Trigonal Ti2HfTa2Si5 from first principles

The starting structure is that of Ti2NbTa2C5 (R3m), with C replaced by Si and Nb replaced by Hf.

We optimised the atoms and lattice with plane-wave PBE in VASP, keeping the symmetry. For comparison we relaxed it with the machine-learned potential PET-OMAD-S.

Computing times, on virtual CPUs of a shared Intel Xeon (Granite Rapids) server
Method | k-points | One run
PBE (VASP) | 10×10×10 | not given
r2SCAN+D3(BJ)-ATM (our DFT code) | 10×10×10 | 98 s on 4 CPUs
PET-OMAD-S | n/a | under 1 s on 1 CPU
One run is the wall time to compute the 10-atom cell from scratch, at fixed geometry with those k-points, plus any analysis of its bands, orbitals and charges, which differs between methods.

A machine-learned potential finds that this structure, once disturbed, distorts and gains at least 321 meV per atom. The density of states is a broadened average over interpolated bands, and can be 20% or more from the value at the Fermi level itself.

The crystal is trigonal, R3m (No. 160, hexagonal axes), with a = 3.653 Å, c = 44.792 Å. Its sites are Si 3a (0, 0, 0.4013), 3a (0, 0, 0.1982), 3a (0, 0, 0.7987), 3a (0, 0, 0.0038), 3a (0, 0, 0.5978); Ti 3a (0, 0, 0.1001), 3a (0, 0, 0.7025); Hf 3a (0, 0, 0.3011); Ta 3a (0, 0, 0.8975), 3a (0, 0, 0.4989).

Method | Formation energy (eV/atom) | Volume per atom (Å³) | Bulk modulus (GPa) | Density of states at E_F (states/eV per atom)
PBE | −0.310 | 17.26 | n/a | 0.56
PET-OMAD-S | −0.377 | 16.66 | 132 | n/a

It has no band gap in PBE, and the states at the Fermi level are mainly Ti d and Ta d.

At 0 K, PET-OMAD-S finds it unstable, with imaginary vibration in a supercell of 40 atoms (down to 89i cm⁻¹).